Relaxed structures: Zr12Si4O31F

A second F atom was put on O sites at different distances from the first, in F-doped Zr3SiO8. All runs used one cell of 48 atoms, in which the atoms and the lattice relaxed.

Zr12Si4O31F (Cm), spin-polarized, relaxed in r2SCAN:
{"group": "Cm", "cell": {"a": 22.009, "b": 7.092, "c": 6.993, "beta": 108.19}, "sites": [["F", "2a", 0.4639, 0.5, 0.2963], ["O", "2a", 0.0721, 0, 0.8358], ["O", "2a", 0.0791, 0.5, 0.3827], ["O", "2a", 0.0829, 0.5, 0.7628], ["O", "2a", 0.0844, 0, 0.2579], ["O", "2a", 0.2034, 0, 0.0065], ["O", "2a", 0.2072, 0.5, 0.5065], ["O", "2a", 0.2091, 0.5, 0.9105], ["O", "2a", 0.2093, 0, 0.4107], ["O", "2a", 0.3267, 0, 0.0141], ["O", "2a", 0.3301, 0.5, 0.5213], ["O", "2a", 0.3315, 0, 0.641], ["O", "2a", 0.3339, 0.5, 0.1466], ["O", "2a", 0.4542, 0.5, 0.6602], ["O", "2a", 0.4578, 0, 0.1559], ["O", "2a", 0.4588, 0, 0.758], ["O", "4b", 0.0423, 0.2077, 0.5361], ["O", "4b", 0.0449, 0.3034, 0.0356], ["O", "4b", 0.1688, 0.1893, 0.6681], ["O", "4b", 0.1706, 0.3125, 0.1707], ["O", "4b", 0.2912, 0.1998, 0.2843], ["O", "4b", 0.2915, 0.2992, 0.7889], ["O", "4b", 0.4183, 0.3119, 0.9301], ["O", "4b", 0.4186, 0.1891, 0.4198], ["Si", "2a", 0.002, 0.5, 0.9998], ["Si", "2a", 0.0122, 0, 0.5615], ["Si", "2a", 0.2492, 0, 0.246], ["Si", "2a", 0.2503, 0.5, 0.748], ["Zr", "2a", 0.0001, 0, 0.0041], ["Zr", "2a", 0.2479, 0, 0.7412], ["Zr", "2a", 0.2505, 0.5, 0.2509], ["Zr", "2a", 0.499, 0, 0.4948], ["Zr", "4b", 0.1241, 0.252, 0.3731], ["Zr", "4b", 0.1249, 0.254, 0.8776], ["Zr", "4b", 0.3716, 0.2418, 0.1266], ["Zr", "4b", 0.3755, 0.2525, 0.6325]]}

Zr12Si4O31F (Cm), spin-polarized, relaxed in PBEsol:
{"group": "Cm", "cell": {"a": 21.874, "b": 7.083, "c": 6.958, "beta": 108.39}, "sites": [["F", "2a", 0.4645, 0.5, 0.2918], ["O", "2a", 0.0716, 0, 0.8344], ["O", "2a", 0.0781, 0.5, 0.3766], ["O", "2a", 0.0817, 0.5, 0.7628], ["O", "2a", 0.0825, 0, 0.254], ["O", "2a", 0.2028, 0, 0.0053], ["O", "2a", 0.2067, 0.5, 0.506], ["O", "2a", 0.2076, 0, 0.4098], ["O", "2a", 0.2081, 0.5, 0.9106], ["O", "2a", 0.3257, 0, 0.0171], ["O", "2a", 0.33, 0.5, 0.5246], ["O", "2a", 0.3306, 0, 0.6409], ["O", "2a", 0.3335, 0.5, 0.1467], ["O", "2a", 0.4547, 0.5, 0.6618], ["O", "2a", 0.4562, 0, 0.1554], ["O", "2a", 0.4573, 0, 0.7559], ["O", "4b", 0.0435, 0.209, 0.5341], ["O", "4b", 0.0439, 0.2992, 0.0339], ["O", "4b", 0.1698, 0.1898, 0.6689], ["O", "4b", 0.1709, 0.3131, 0.1713], ["O", "4b", 0.2919, 0.2011, 0.2888], ["O", "4b", 0.2927, 0.2981, 0.793], ["O", "4b", 0.4195, 0.1903, 0.4207], ["O", "4b", 0.4201, 0.3141, 0.9325], ["Si", "2a", 0.0012, 0.5, 0.9998], ["Si", "2a", 0.0134, 0, 0.5605], ["Si", "2a", 0.2493, 0, 0.2475], ["Si", "2a", 0.2508, 0.5, 0.7496], ["Zr", "2a", 0.0003, 0, 0.9985], ["Zr", "2a", 0.2478, 0, 0.7425], ["Zr", "2a", 0.2507, 0.5, 0.2527], ["Zr", "2a", 0.4988, 0, 0.4942], ["Zr", "4b", 0.1241, 0.2516, 0.3729], ["Zr", "4b", 0.1253, 0.2552, 0.8769], ["Zr", "4b", 0.3712, 0.242, 0.1256], ["Zr", "4b", 0.3751, 0.2512, 0.6319]]}

Zr12Si4O31F (Cm), spin-polarized, relaxed in r2SCAN+D3(BJ)-ATM:
{"group": "Cm", "cell": {"a": 21.956, "b": 7.08, "c": 6.982, "beta": 108.19}, "sites": [["F", "2a", 0.4638, 0.5, 0.2954], ["O", "2a", 0.0721, 0, 0.8351], ["O", "2a", 0.0789, 0.5, 0.3817], ["O", "2a", 0.0828, 0.5, 0.7624], ["O", "2a", 0.0843, 0, 0.2575], ["O", "2a", 0.2034, 0, 0.0068], ["O", "2a", 0.207, 0.5, 0.5068], ["O", "2a", 0.2089, 0.5, 0.9107], ["O", "2a", 0.2091, 0, 0.4109], ["O", "2a", 0.3266, 0, 0.0146], ["O", "2a", 0.33, 0.5, 0.5217], ["O", "2a", 0.3314, 0, 0.6411], ["O", "2a", 0.3338, 0.5, 0.1467], ["O", "2a", 0.454, 0.5, 0.6595], ["O", "2a", 0.4576, 0, 0.1554], ["O", "2a", 0.4587, 0, 0.7576], ["O", "4b", 0.0423, 0.2077, 0.5352], ["O", "4b", 0.045, 0.3032, 0.0352], ["O", "4b", 0.1689, 0.1895, 0.6686], ["O", "4b", 0.1707, 0.3124, 0.1712], ["O", "4b", 0.2913, 0.1998, 0.2852], ["O", "4b", 0.2916, 0.2991, 0.7895], ["O", "4b", 0.4184, 0.3118, 0.9298], ["O", "4b", 0.4188, 0.1893, 0.4198], ["Si", "2a", 0.0019, 0.5, 0.9995], ["Si", "2a", 0.0122, 0, 0.5609], ["Si", "2a", 0.2492, 0, 0.2465], ["Si", "2a", 0.2502, 0.5, 0.7483], ["Zr", "2a", 0.0001, 0, 0.0036], ["Zr", "2a", 0.2479, 0, 0.7417], ["Zr", "2a", 0.2506, 0.5, 0.2513], ["Zr", "2a", 0.499, 0, 0.4946], ["Zr", "4b", 0.1241, 0.2519, 0.3735], ["Zr", "4b", 0.1249, 0.2541, 0.8781], ["Zr", "4b", 0.3717, 0.2419, 0.1265], ["Zr", "4b", 0.3755, 0.2524, 0.6322]]}

Zr12Si4O31F (Cm), spin-polarized, relaxed in HSE06:
{"group": "Cm", "cell": {"a": 21.966, "b": 7.072, "c": 6.973, "beta": 108.21}, "sites": [["F", "2a", 0.4642, 0.5, 0.2999], ["O", "2a", 0.0728, 0, 0.8386], ["O", "2a", 0.0795, 0.5, 0.3866], ["O", "2a", 0.0828, 0.5, 0.7649], ["O", "2a", 0.0846, 0, 0.2629], ["O", "2a", 0.2035, 0, 0.0032], ["O", "2a", 0.2072, 0.5, 0.5034], ["O", "2a", 0.2091, 0.5, 0.9088], ["O", "2a", 0.2096, 0, 0.4094], ["O", "2a", 0.3268, 0, 0.0128], ["O", "2a", 0.3299, 0.5, 0.5203], ["O", "2a", 0.3316, 0, 0.6395], ["O", "2a", 0.3336, 0.5, 0.1451], ["O", "2a", 0.4537, 0.5, 0.6607], ["O", "2a", 0.4581, 0, 0.1588], ["O", "2a", 0.4594, 0, 0.7602], ["O", "4b", 0.0423, 0.2084, 0.5397], ["O", "4b", 0.0458, 0.3039, 0.0407], ["O", "4b", 0.1687, 0.1899, 0.666], ["O", "4b", 0.1705, 0.3113, 0.1685], ["O", "4b", 0.291, 0.2004, 0.2809], ["O", "4b", 0.2913, 0.2986, 0.7866], ["O", "4b", 0.4177, 0.3107, 0.9308], ["O", "4b", 0.4184, 0.1889, 0.4205], ["Si", "2a", 0.0025, 0.5, 0.0029], ["Si", "2a", 0.0117, 0, 0.5616], ["Si", "2a", 0.2491, 0, 0.2435], ["Si", "2a", 0.2502, 0.5, 0.7457], ["Zr", "2a", 0.0001, 0, 0.0051], ["Zr", "2a", 0.2479, 0, 0.7391], ["Zr", "2a", 0.2504, 0.5, 0.2489], ["Zr", "2a", 0.4988, 0, 0.4969], ["Zr", "4b", 0.124, 0.2528, 0.3706], ["Zr", "4b", 0.1248, 0.2535, 0.8748], ["Zr", "4b", 0.3713, 0.2413, 0.1274], ["Zr", "4b", 0.3756, 0.2532, 0.6341]]}

Zr6Si2O15F (P1), close pair, spin-polarized, relaxed in r2SCAN:
48
Lattice="4.9231 -4.9152 0.051 -5.0817 -5.074 -0.0559 -0.1902 -4.9989 -10.4772" pbc="T T T"
Zr 4.641 -9.955 -10.426
Si -2.815 -7.614 -10.446
Si 1.837 -7.322 -10.223
F -1.838 -11.661 -9.705
O 1.12 -8.653 -9.602
O -3.785 -8.638 -9.551
O -1.808 -6.657 -9.538
O 0.973 -6.302 -9.004
O 0.554 -11.052 -8.822
O -1.252 -9.197 -8.804
O 3.71 -9.1 -8.719
Zr 2.118 -10.122 -7.907
Zr -0.301 -7.69 -7.88
Zr -0.229 -12.744 -7.828
Zr -2.891 -10.032 -7.836
O -1.775 -11.59 -7.015
O 1.407 -8.4 -6.989
O -3.46 -8.335 -6.875
O -1.592 -6.474 -6.901
O 0.905 -10.86 -6.102
O -1.077 -8.903 -6.107
O 0.95 -5.871 -6.114
O -0.968 -3.894 -6.058
Zr 2.415 -7.425 -5.315
Si -0.105 -9.906 -5.217
Zr -2.561 -7.411 -5.241
Si -0.025 -4.918 -5.181
O -1.141 -10.92 -4.397
O 0.884 -8.871 -4.357
O -1.043 -5.926 -4.331
O 0.987 -3.907 -4.313
O -3.55 -6.49 -3.6
O 1.485 -6.45 -3.615
O -1.67 -8.368 -3.487
O -1.603 -3.392 -3.538
Zr -0.031 -7.406 -2.694
Zr 2.404 -4.903 -2.715
Zr -0.02 -2.409 -2.659
Zr -2.567 -4.944 -2.631
O 0.686 -9.016 -1.713
O -1.095 -5.999 -1.666
O 3.85 -5.832 -1.669
O 0.833 -4.056 -1.714
O -3.716 -6.598 -1.036
O 1.324 -6.558 -0.863
O -1.653 -3.601 -0.878
F -1.925 -8.4 -0.749
Zr -0.072 -5.028 -0.066

Zr6Si2O15F (P1), close pair, spin-polarized, relaxed in PBEsol:
48
Lattice="4.8981 -4.8967 0.0425 -5.0692 -5.0684 -0.0591 -0.1913 -4.9995 -10.3933" pbc="T T T"
Zr -0.232 -5.069 -10.381
Si 2.095 -12.482 -10.337
Si 1.862 -7.333 -10.142
F -1.798 -11.669 -9.605
O 1.143 -8.653 -9.491
O -3.773 -8.645 -9.487
O -1.766 -6.632 -9.472
O 0.992 -6.281 -8.935
O 0.573 -11.053 -8.785
O -1.238 -9.186 -8.74
O 3.744 -9.111 -8.666
Zr -0.245 -12.689 -7.78
Zr 2.101 -10.085 -7.849
Zr -2.859 -10.008 -7.784
Zr -0.301 -7.663 -7.811
O -1.768 -11.552 -6.967
O 1.402 -8.379 -6.913
O -3.487 -8.35 -6.828
O -1.62 -6.479 -6.836
O 0.868 -10.858 -6.083
O -1.104 -8.898 -6.081
O 0.923 -5.878 -6.109
O -0.985 -3.897 -6.042
Zr 2.392 -7.415 -5.277
Si -0.13 -9.899 -5.172
Zr -2.577 -7.413 -5.192
Si -0.044 -4.923 -5.148
O -1.178 -10.916 -4.351
O 0.862 -8.861 -4.303
O -1.072 -5.935 -4.296
O 0.968 -3.9 -4.278
O -3.576 -6.482 -3.579
O 1.446 -6.431 -3.624
O -1.678 -8.371 -3.477
O -1.61 -3.403 -3.538
Zr -0.058 -7.386 -2.69
Zr 2.378 -4.909 -2.706
Zr -2.6 -4.935 -2.62
Zr -0.059 -2.414 -2.639
O 0.839 -4.026 -1.684
O 0.637 -8.985 -1.645
O -1.106 -5.973 -1.648
O 3.842 -5.781 -1.609
O -3.703 -6.577 -1.027
O 1.319 -6.513 -0.906
O -1.634 -3.561 -0.908
F -1.89 -8.394 -0.745
Zr -0.083 -4.999 -0.091

Zr6Si2O15F (P1), close pair, spin-polarized, relaxed in r2SCAN+D3(BJ)-ATM (doubtful):
48
Lattice="4.9181 -4.9051 0.0453 -5.0739 -5.061 -0.0559 -0.1829 -4.9935 -10.4549" pbc="T T T"
Zr 4.64 -9.933 -10.408
Si -2.799 -7.601 -10.425
Si 1.844 -7.307 -10.205
F -1.824 -11.638 -9.682
O 1.131 -8.637 -9.582
O -3.765 -8.627 -9.533
O -1.793 -6.647 -9.515
O 0.98 -6.288 -8.99
O 0.567 -11.035 -8.815
O -1.239 -9.181 -8.788
O 3.717 -9.087 -8.701
Zr 2.123 -10.098 -7.894
Zr -0.295 -7.67 -7.863
Zr -0.222 -12.711 -7.816
Zr -2.881 -10.008 -7.825
O -1.766 -11.563 -7.003
O 1.41 -8.384 -6.975
O -3.453 -8.32 -6.861
O -1.588 -6.46 -6.882
O 0.902 -10.845 -6.1
O -1.072 -8.885 -6.099
O 0.947 -5.868 -6.109
O -0.967 -3.891 -6.048
Zr 2.416 -7.413 -5.307
Si -0.102 -9.89 -5.211
Zr -2.555 -7.4 -5.23
Si -0.024 -4.914 -5.174
O -1.138 -10.901 -4.389
O 0.888 -8.859 -4.35
O -1.04 -5.918 -4.32
O 0.989 -3.905 -4.307
O -3.545 -6.478 -3.597
O 1.483 -6.439 -3.614
O -1.665 -8.354 -3.481
O -1.599 -3.388 -3.532
Zr -0.031 -7.391 -2.69
Zr 2.398 -4.897 -2.707
Zr -0.023 -2.403 -2.653
Zr -2.565 -4.938 -2.627
O 0.692 -8.996 -1.713
O -1.091 -5.987 -1.661
O 3.849 -5.82 -1.668
O 0.834 -4.042 -1.709
O -3.701 -6.571 -1.04
O 1.334 -6.538 -0.873
O -1.644 -3.593 -0.879
F -1.918 -8.38 -0.753
Zr -0.069 -5.015 -0.068

Zr6Si2O15F (P1), close pair, spin-polarized, relaxed in HSE06 (doubtful):
48
Lattice="4.9019 -4.8911 0.0487 -5.0811 -5.0704 -0.0482 -0.1901 -4.9799 -10.459" pbc="T T T"
Si -2.834 -7.611 -10.41
Si 1.798 -7.301 -10.204
F -1.88 -11.622 -9.695
O 1.083 -8.635 -9.586
O -3.799 -8.635 -9.512
O -1.827 -6.649 -9.512
O 0.944 -6.294 -8.984
O 0.53 -11.028 -8.801
O -1.27 -9.179 -8.786
O 3.673 -9.069 -8.692
Zr 2.095 -10.098 -7.896
Zr -0.317 -7.688 -7.868
Zr -0.25 -12.723 -7.806
Zr -2.918 -10.013 -7.825
O -1.787 -11.561 -6.995
O 1.392 -8.375 -6.98
O -3.451 -8.309 -6.858
O -1.582 -6.452 -6.889
O 0.91 -10.815 -6.082
O -1.066 -8.858 -6.086
O 0.967 -5.84 -6.091
O -0.95 -3.866 -6.037
Zr 2.41 -7.387 -5.31
Si -0.099 -9.862 -5.197
Zr -2.549 -7.383 -5.235
Si -0.012 -4.891 -5.163
O -1.136 -10.876 -4.381
O 0.894 -8.827 -4.344
O -1.03 -5.9 -4.321
O 1.005 -3.876 -4.305
O -3.531 -6.462 -3.592
O 1.487 -6.414 -3.605
O -1.661 -8.336 -3.483
O -1.581 -3.37 -3.527
Zr -0.026 -7.373 -2.69
Zr 2.4 -4.86 -2.726
Zr 0.004 -2.375 -2.663
Zr -2.553 -4.907 -2.63
O 0.672 -8.993 -1.723
O -1.111 -5.99 -1.667
O 3.813 -5.816 -1.678
O 0.813 -4.052 -1.723
O -3.759 -6.605 -1.029
O -1.679 -3.625 -0.859
O 1.28 -6.557 -0.847
F -1.97 -8.389 -0.737
Zr -0.092 -5.024 -0.069
Zr 4.785 -4.934 0.046

Zr6Si2O15F (P1), middle pair, spin-polarized, relaxed in r2SCAN:
48
Lattice="4.907 -4.9605 0.0227 -5.0337 -5.0874 0.1055 0.0224 -4.8907 -10.4239" pbc="T T T"
Zr 0.023 -9.843 -10.351
Si 2.254 -7.034 -10.136
F -3.351 -8.223 -9.552
O 1.505 -8.366 -9.501
O -1.377 -6.36 -9.485
O -1.437 -11.37 -9.389
O 1.233 -5.996 -8.937
O 1.012 -10.795 -8.72
O -0.945 -8.914 -8.679
O 4.186 -8.899 -8.654
Zr 2.596 -9.852 -7.8
Zr 0.034 -7.363 -7.826
Zr -0.038 -12.24 -7.692
Zr -2.33 -10.048 -7.61
O -1.614 -6.597 -6.889
O -3.479 -8.469 -6.84
O 1.386 -8.511 -6.826
O 3.285 -6.696 -6.804
O 0.89 -6.031 -6.13
O 0.806 -11.083 -5.952
O -1.143 -4.14 -6.003
O -1.165 -9.133 -5.906
Zr -2.587 -7.574 -5.177
Zr 2.376 -7.598 -5.179
Si -0.075 -5.081 -5.178
Si -0.142 -10.093 -5.034
O -1.046 -6.109 -4.282
O 3.886 -6.006 -4.268
O 0.943 -4.05 -4.35
O 0.875 -9.065 -4.221
O -3.52 -6.622 -3.459
O 1.437 -6.581 -3.548
O -1.591 -3.508 -3.457
O -1.68 -8.491 -3.355
Zr 2.36 -5.006 -2.687
Zr -0.119 -7.445 -2.591
Zr -0.034 -2.479 -2.604
Zr -2.612 -5.038 -2.531
O 3.903 -5.859 -1.66
O 0.918 -4.02 -1.662
O 0.778 -8.971 -1.58
O -1.005 -5.918 -1.595
O -3.562 -6.51 -0.865
O 1.458 -6.421 -0.857
O -1.474 -3.448 -0.834
F -1.702 -8.303 -0.62
Si 2.548 -7.301 -0.021
Zr -0.133 -9.976 0.094

Zr6Si2O15F (P1), middle pair, spin-polarized, relaxed in PBEsol:
48
Lattice="4.9015 -4.9401 0.0154 -5.0248 -5.0631 0.1058 0.0327 -4.8753 -10.3359" pbc="T T T"
Zr 0.019 -9.835 -10.269
Si 2.266 -7.041 -10.046
F -3.32 -8.234 -9.47
O 1.505 -8.358 -9.387
O -1.332 -6.377 -9.399
O -1.417 -11.344 -9.292
O 1.241 -5.967 -8.865
O 1.032 -10.812 -8.66
O -0.923 -8.922 -8.574
O 4.229 -8.875 -8.62
Zr 2.603 -9.813 -7.767
Zr 0.025 -7.32 -7.74
Zr -0.03 -12.22 -7.63
Zr -2.353 -9.961 -7.56
O -3.483 -8.453 -6.791
O 1.427 -8.459 -6.765
O -1.633 -6.568 -6.798
O 3.318 -6.581 -6.758
O 0.91 -5.991 -6.093
O -1.091 -4.066 -6.001
O 0.81 -11.036 -5.919
O -1.145 -9.066 -5.888
Zr 2.392 -7.544 -5.15
Zr -2.57 -7.517 -5.118
Si -0.061 -5.03 -5.139
Si -0.128 -10.03 -4.993
O 0.963 -3.995 -4.302
O 0.893 -8.99 -4.179
O -1.047 -6.048 -4.234
O 3.885 -5.962 -4.212
O 1.446 -6.522 -3.55
O -1.571 -3.484 -3.456
O -3.507 -6.566 -3.432
O -1.658 -8.441 -3.343
Zr 2.364 -4.963 -2.672
Zr -0.087 -7.401 -2.582
Zr -0.017 -2.464 -2.593
Zr -2.589 -4.989 -2.504
O -1.023 -5.922 -1.557
O 3.855 -5.88 -1.59
O 0.898 -4.021 -1.639
O 0.724 -8.972 -1.547
O -3.594 -6.506 -0.852
O 1.419 -6.426 -0.883
O -1.495 -3.483 -0.857
F -1.712 -8.307 -0.608
Si 2.548 -7.28 -0.06
Zr -0.134 -9.981 0.086

Zr6Si2O15F (P1), middle pair, spin-polarized, relaxed in r2SCAN+D3(BJ)-ATM:
48
Lattice="4.8995 -4.9506 0.0243 -5.0253 -5.0765 0.1056 0.0212 -4.8786 -10.3976" pbc="T T T"
Zr 0.021 -9.824 -10.323
Si 2.25 -7.022 -10.11
O 1.507 -8.355 -9.472
F -3.348 -8.211 -9.524
O -1.375 -6.349 -9.46
O -1.435 -11.347 -9.366
O 1.23 -5.985 -8.917
O 1.011 -10.776 -8.699
O -0.946 -8.894 -8.658
O 4.18 -8.882 -8.632
Zr 2.588 -9.828 -7.779
Zr 0.031 -7.346 -7.804
Zr -0.038 -12.215 -7.67
Zr -2.329 -10.025 -7.592
O -1.613 -6.581 -6.868
O -3.475 -8.452 -6.821
O 1.38 -8.493 -6.803
O 3.278 -6.679 -6.786
O 0.89 -6.012 -6.115
O -1.139 -4.125 -5.992
O 0.807 -11.055 -5.938
O -1.161 -9.107 -5.893
Zr -2.582 -7.553 -5.162
Zr 2.371 -7.577 -5.164
Si -0.075 -5.064 -5.164
Si -0.141 -10.067 -5.02
O -1.045 -6.091 -4.269
O 3.878 -5.99 -4.256
O 0.939 -4.032 -4.334
O 0.873 -9.039 -4.205
O -3.514 -6.602 -3.453
O 1.434 -6.56 -3.54
O -1.588 -3.498 -3.451
O -1.677 -8.471 -3.347
Zr 2.36 -4.993 -2.676
Zr -0.115 -7.431 -2.582
Zr -0.029 -2.475 -2.6
Zr -2.603 -5.024 -2.522
O 3.896 -5.852 -1.651
O 0.917 -4.012 -1.653
O 0.776 -8.954 -1.571
O -1.005 -5.909 -1.587
O -3.557 -6.503 -0.866
O 1.453 -6.413 -0.857
O -1.477 -3.449 -0.835
F -1.697 -8.293 -0.622
Si 2.543 -7.291 -0.02
Zr -0.132 -9.959 0.097

Zr6Si2O15F (P1), middle pair, spin-polarized, relaxed in HSE06:
48
Lattice="4.8898 -4.9442 0.0228 -5.0256 -5.0802 0.1008 0.0129 -4.8837 -10.4043" pbc="T T T"
Zr 0.015 -9.808 -10.336
Si -2.786 -12.081 -10.015
F -3.343 -8.193 -9.553
O 1.48 -8.332 -9.49
O -1.387 -6.323 -9.457
O -1.446 -11.329 -9.367
O 1.226 -5.976 -8.917
O 0.998 -10.757 -8.705
O -0.95 -8.884 -8.67
O 4.155 -8.866 -8.625
Zr 2.587 -9.836 -7.779
Zr 0.037 -7.35 -7.823
Zr -0.047 -12.204 -7.683
Zr -2.317 -10.039 -7.597
O -1.608 -6.594 -6.879
O -3.478 -8.455 -6.835
O 1.368 -8.502 -6.818
O 3.272 -6.698 -6.784
O 0.878 -6.038 -6.12
O -1.162 -4.157 -5.982
O 0.788 -11.076 -5.941
O -1.187 -9.134 -5.888
Zr -2.595 -7.576 -5.174
Zr 2.355 -7.595 -5.171
Si -0.086 -5.092 -5.167
Si -0.159 -10.09 -5.021
O -1.059 -6.121 -4.275
O 3.859 -6.011 -4.253
O 0.935 -4.062 -4.345
O 0.861 -9.062 -4.216
O -3.532 -6.626 -3.459
O 1.415 -6.579 -3.546
O -1.599 -3.516 -3.451
O -1.688 -8.488 -3.352
Zr 2.334 -5.005 -2.691
Zr -0.14 -7.434 -2.593
Zr -0.061 -2.479 -2.595
Zr -2.628 -5.049 -2.539
O 3.883 -5.833 -1.659
O 0.919 -3.998 -1.664
O 0.779 -8.938 -1.59
O -1.005 -5.893 -1.604
O -3.545 -6.468 -0.871
O 1.454 -6.382 -0.86
O -1.446 -3.412 -0.833
F -1.703 -8.262 -0.61
Si 2.547 -7.255 -0.025
Zr -0.138 -9.938 0.091

Zr6Si2O15F (Cm), far pair, relaxed in r2SCAN (doubtful: the cells may differ in a second way, such as a distortion that only some of them made, so their differences needn't come from the stated change):
{"group": "Cm", "cell": {"a": 21.664, "b": 6.968, "c": 7.158, "beta": 104.71}, "sites": [["F", "2a", 0.0458, 0, 0.7716], ["F", "2a", 0.423, 0, 0.6362], ["O", "2a", 0.0405, 0, 0.3296], ["O", "2a", 0.042, 0.5, 0.8453], ["O", "2a", 0.0447, 0.5, 0.2519], ["O", "2a", 0.1674, 0, 0.4827], ["O", "2a", 0.1696, 0, 0.8596], ["O", "2a", 0.1698, 0.5, 0.9837], ["O", "2a", 0.1715, 0.5, 0.3657], ["O", "2a", 0.2926, 0.5, 0.5826], ["O", "2a", 0.2928, 0, 0.0798], ["O", "2a", 0.2929, 0, 0.4804], ["O", "2a", 0.2955, 0.5, 0.9786], ["O", "2a", 0.4161, 0, 0.2554], ["O", "2a", 0.4168, 0.5, 0.7934], ["O", "2a", 0.4254, 0.5, 0.1811], ["O", "4b", 0.082, 0.3089, 0.5782], ["O", "4b", 0.0822, 0.1942, 0.0767], ["O", "4b", 0.2087, 0.199, 0.2142], ["O", "4b", 0.2093, 0.3004, 0.7175], ["O", "4b", 0.328, 0.3095, 0.3052], ["O", "4b", 0.3298, 0.1883, 0.8139], ["O", "4b", 0.4609, 0.1993, 0.9969], ["O", "4b", 0.4614, 0.2959, 0.4972], ["Si", "2a", 0.0033, 0.5, 0.0193], ["Si", "2a", 0.2516, 0.5, 0.7513], ["Si", "2a", 0.2521, 0, 0.2507], ["Si", "2a", 0.4751, 0.5, 0.4061], ["Zr", "2a", 0.0007, 0, 0.0075], ["Zr", "2a", 0.0023, 0.5, 0.5013], ["Zr", "2a", 0.2501, 0.5, 0.2361], ["Zr", "2a", 0.2503, 0, 0.734], ["Zr", "4b", 0.125, 0.246, 0.3583], ["Zr", "4b", 0.1255, 0.256, 0.8594], ["Zr", "4b", 0.3701, 0.2342, 0.0936], ["Zr", "4b", 0.3711, 0.2849, 0.5971]]}

Zr6Si2O15F (Cm), far pair, relaxed in PBEsol (doubtful: the cells may differ in a second way, such as a distortion that only some of them made, so their differences needn't come from the stated change):
{"group": "Cm", "cell": {"a": 21.531, "b": 6.933, "c": 7.143, "beta": 104.7}, "sites": [["F", "2a", 0.0455, 0, 0.7711], ["F", "2a", 0.423, 0, 0.6411], ["O", "2a", 0.0412, 0, 0.3298], ["O", "2a", 0.0428, 0.5, 0.8432], ["O", "2a", 0.0454, 0.5, 0.2529], ["O", "2a", 0.1682, 0, 0.4828], ["O", "2a", 0.1695, 0, 0.8613], ["O", "2a", 0.1704, 0.5, 0.984], ["O", "2a", 0.1718, 0.5, 0.3672], ["O", "2a", 0.2928, 0.5, 0.5795], ["O", "2a", 0.2931, 0, 0.0774], ["O", "2a", 0.2946, 0, 0.4822], ["O", "2a", 0.2965, 0.5, 0.981], ["O", "2a", 0.4157, 0.5, 0.7876], ["O", "2a", 0.417, 0, 0.2588], ["O", "2a", 0.4256, 0.5, 0.1814], ["O", "4b", 0.0815, 0.195, 0.0757], ["O", "4b", 0.0818, 0.3078, 0.5772], ["O", "4b", 0.2084, 0.2004, 0.2149], ["O", "4b", 0.209, 0.2992, 0.7179], ["O", "4b", 0.3282, 0.3083, 0.3064], ["O", "4b", 0.3292, 0.1894, 0.8114], ["O", "4b", 0.4605, 0.2005, 0.9957], ["O", "4b", 0.4612, 0.2944, 0.5014], ["Si", "2a", 0.0039, 0.5, 0.0188], ["Si", "2a", 0.2521, 0.5, 0.7521], ["Si", "2a", 0.2525, 0, 0.2514], ["Si", "2a", 0.4753, 0.5, 0.4085], ["Zr", "2a", 0.0001, 0, 0.0068], ["Zr", "2a", 0.0021, 0.5, 0.4997], ["Zr", "2a", 0.2497, 0, 0.7347], ["Zr", "2a", 0.25, 0.5, 0.2368], ["Zr", "4b", 0.1248, 0.2457, 0.3573], ["Zr", "4b", 0.1252, 0.257, 0.8583], ["Zr", "4b", 0.3701, 0.2329, 0.0926], ["Zr", "4b", 0.3705, 0.281, 0.5962]]}

Zr6Si2O15F (Cm), far pair, relaxed in r2SCAN+D3(BJ)-ATM (doubtful: the cells may differ in a second way, such as a distortion that only some of them made, so their differences needn't come from the stated change):
{"group": "Cm", "cell": {"a": 21.626, "b": 6.956, "c": 7.143, "beta": 104.79}, "sites": [["F", "2a", 0.0458, 0, 0.7712], ["F", "2a", 0.423, 0, 0.637], ["O", "2a", 0.0407, 0, 0.3305], ["O", "2a", 0.042, 0.5, 0.8452], ["O", "2a", 0.0448, 0.5, 0.252], ["O", "2a", 0.1676, 0, 0.4825], ["O", "2a", 0.1697, 0, 0.8598], ["O", "2a", 0.17, 0.5, 0.9838], ["O", "2a", 0.1716, 0.5, 0.3659], ["O", "2a", 0.2925, 0.5, 0.5817], ["O", "2a", 0.2929, 0, 0.0792], ["O", "2a", 0.2931, 0, 0.48], ["O", "2a", 0.2956, 0.5, 0.9784], ["O", "2a", 0.4163, 0, 0.2556], ["O", "2a", 0.4164, 0.5, 0.7939], ["O", "2a", 0.4255, 0.5, 0.1818], ["O", "4b", 0.0819, 0.3087, 0.5784], ["O", "4b", 0.082, 0.1943, 0.0769], ["O", "4b", 0.2086, 0.199, 0.213], ["O", "4b", 0.2092, 0.3004, 0.7168], ["O", "4b", 0.3281, 0.3091, 0.305], ["O", "4b", 0.3296, 0.1885, 0.8134], ["O", "4b", 0.4607, 0.1991, 0.9963], ["O", "4b", 0.4616, 0.2955, 0.4983], ["Si", "2a", 0.0033, 0.5, 0.0191], ["Si", "2a", 0.2515, 0.5, 0.7507], ["Si", "2a", 0.2521, 0, 0.2499], ["Si", "2a", 0.4753, 0.5, 0.4073], ["Zr", "2a", 0.0006, 0, 0.0078], ["Zr", "2a", 0.0023, 0.5, 0.5017], ["Zr", "2a", 0.2501, 0.5, 0.2363], ["Zr", "2a", 0.2503, 0, 0.734], ["Zr", "4b", 0.125, 0.2461, 0.3588], ["Zr", "4b", 0.1256, 0.2559, 0.86], ["Zr", "4b", 0.3701, 0.2343, 0.0933], ["Zr", "4b", 0.3711, 0.2845, 0.5972]]}
